Relaxed structures: ZrNi2P2

In ZrNi2P2, every P atom was replaced by As or Sb. Each began in the structure of ZrNi2P2, and the atoms and the lattice relaxed within its symmetry.

ZrNi2P2 (I4/mmm), relaxed in r2SCAN (VASP):
{"group": "I4/mmm", "cell": {"a": 3.693, "c": 9.437}, "sites": [["Ni", "4d", 0, 0.5, 0.25], ["P", "4e", 0, 0, 0.3815], ["Zr", "2a", 0, 0, 0]]}

ZrNi2P2 (I4/mmm), relaxed in PBEsol (VASP):
{"group": "I4/mmm", "cell": {"a": 3.664, "c": 9.472}, "sites": [["Ni", "4d", 0, 0.5, 0.25], ["P", "4e", 0, 0, 0.3819], ["Zr", "2a", 0, 0, 0]]}

ZrNi2P2 (I4/mmm), relaxed in LDA (GPAW):
{"group": "I4/mmm", "cell": {"a": 3.637, "c": 9.387}, "sites": [["Ni", "4d", 0, 0.5, 0.25], ["P", "4e", 0, 0, 0.3817], ["Zr", "2a", 0, 0, 0]]}

ZrNi2P2 (I4/mmm), relaxed in LAK (VASP):
{"group": "I4/mmm", "cell": {"a": 3.72, "c": 9.562}, "sites": [["Ni", "4d", 0, 0.5, 0.25], ["P", "4e", 0, 0, 0.3833], ["Zr", "2a", 0, 0, 0]]}

ZrNi2P2 (I4/mmm), relaxed in MS-PBEl (VASP):
{"group": "I4/mmm", "cell": {"a": 3.701, "c": 9.393}, "sites": [["Ni", "4d", 0, 0.5, 0.25], ["P", "4e", 0, 0, 0.3814], ["Zr", "2a", 0, 0, 0]]}

ZrNi2P2 (I4/mmm), relaxed in WC (SIESTA):
{"group": "I4/mmm", "cell": {"a": 3.683, "c": 9.492}, "sites": [["Ni", "4d", 0, 0.5, 0.25], ["P", "4e", 0, 0, 0.3819], ["Zr", "2a", 0, 0, 0]]}

ZrNi2As2 (I4/mmm), relaxed in PBEsol (VASP):
{"group": "I4/mmm", "cell": {"a": 3.685, "c": 10.827}, "sites": [["As", "4e", 0, 0, 0.3791], ["Ni", "4d", 0, 0.5, 0.25], ["Zr", "2a", 0, 0, 0]]}

ZrNi2As2 (I4/mmm), relaxed in LDA (GPAW):
{"group": "I4/mmm", "cell": {"a": 3.655, "c": 10.709}, "sites": [["As", "4e", 0, 0, 0.3789], ["Ni", "4d", 0, 0.5, 0.25], ["Zr", "2a", 0, 0, 0]]}

ZrNi2As2 (I4/mmm), relaxed in MS-PBEl (VASP):
{"group": "I4/mmm", "cell": {"a": 3.707, "c": 10.806}, "sites": [["As", "4e", 0, 0, 0.3783], ["Ni", "4d", 0, 0.5, 0.25], ["Zr", "2a", 0, 0, 0]]}

ZrNi2Sb2 (I4/mmm), unstable to distortion according to a learned potential, relaxed in PBEsol (VASP):
{"group": "I4/mmm", "cell": {"a": 3.804, "c": 12.296}, "sites": [["Ni", "4d", 0, 0.5, 0.25], ["Sb", "4e", 0, 0, 0.3798], ["Zr", "2a", 0, 0, 0]]}

ZrNi2Sb2 (I4/mmm), unstable to distortion according to a learned potential, relaxed in LDA (GPAW):
{"group": "I4/mmm", "cell": {"a": 3.775, "c": 12.073}, "sites": [["Ni", "4d", 0, 0.5, 0.25], ["Sb", "4e", 0, 0, 0.3792], ["Zr", "2a", 0, 0, 0]]}

ZrNi2Sb2 (I4/mmm), unstable to distortion according to a learned potential, relaxed in LAK (VASP):
{"group": "I4/mmm", "cell": {"a": 3.905, "c": 12.423}, "sites": [["Ni", "4d", 0, 0.5, 0.25], ["Sb", "4e", 0, 0, 0.3793], ["Zr", "2a", 0, 0, 0]]}

ZrNi2Sb2 (I4/mmm), unstable to distortion according to a learned potential, relaxed in MS-PBEl (VASP):
{"group": "I4/mmm", "cell": {"a": 3.838, "c": 12.228}, "sites": [["Ni", "4d", 0, 0.5, 0.25], ["Sb", "4e", 0, 0, 0.3789], ["Zr", "2a", 0, 0, 0]]}

ZrNi2Sb2 (I4/mmm), unstable to distortion according to a learned potential, relaxed in WC (SIESTA):
{"group": "I4/mmm", "cell": {"a": 3.791, "c": 12.605}, "sites": [["Ni", "4d", 0, 0.5, 0.25], ["Sb", "4e", 0, 0, 0.3807], ["Zr", "2a", 0, 0, 0]]}

ZrNi2As2 (I4/mmm), held on the lattice of ZrNi2P2, relaxed in r2SCAN (VASP):
{"group": "I4/mmm", "cell": {"a": 3.693, "c": 9.438}, "sites": [["As", "4e", 0, 0, 0.378], ["Ni", "4d", 0, 0.5, 0.25], ["Zr", "2a", 0, 0, 0]]}

ZrNi2As2 (I4/mmm), held on the lattice of ZrNi2P2, relaxed in PBEsol (VASP):
{"group": "I4/mmm", "cell": {"a": 3.664, "c": 9.471}, "sites": [["As", "4e", 0, 0, 0.3787], ["Ni", "4d", 0, 0.5, 0.25], ["Zr", "2a", 0, 0, 0]]}

ZrNi2As2 (I4/mmm), held on the lattice of ZrNi2P2, relaxed in LDA (GPAW):
{"group": "I4/mmm", "cell": {"a": 3.637, "c": 9.387}, "sites": [["As", "4e", 0, 0, 0.3786], ["Ni", "4d", 0, 0.5, 0.25], ["Zr", "2a", 0, 0, 0]]}

ZrNi2As2 (I4/mmm), held on the lattice of ZrNi2P2, relaxed in MS-PBEl (VASP):
{"group": "I4/mmm", "cell": {"a": 3.701, "c": 9.393}, "sites": [["As", "4e", 0, 0, 0.3771], ["Ni", "4d", 0, 0.5, 0.25], ["Zr", "2a", 0, 0, 0]]}
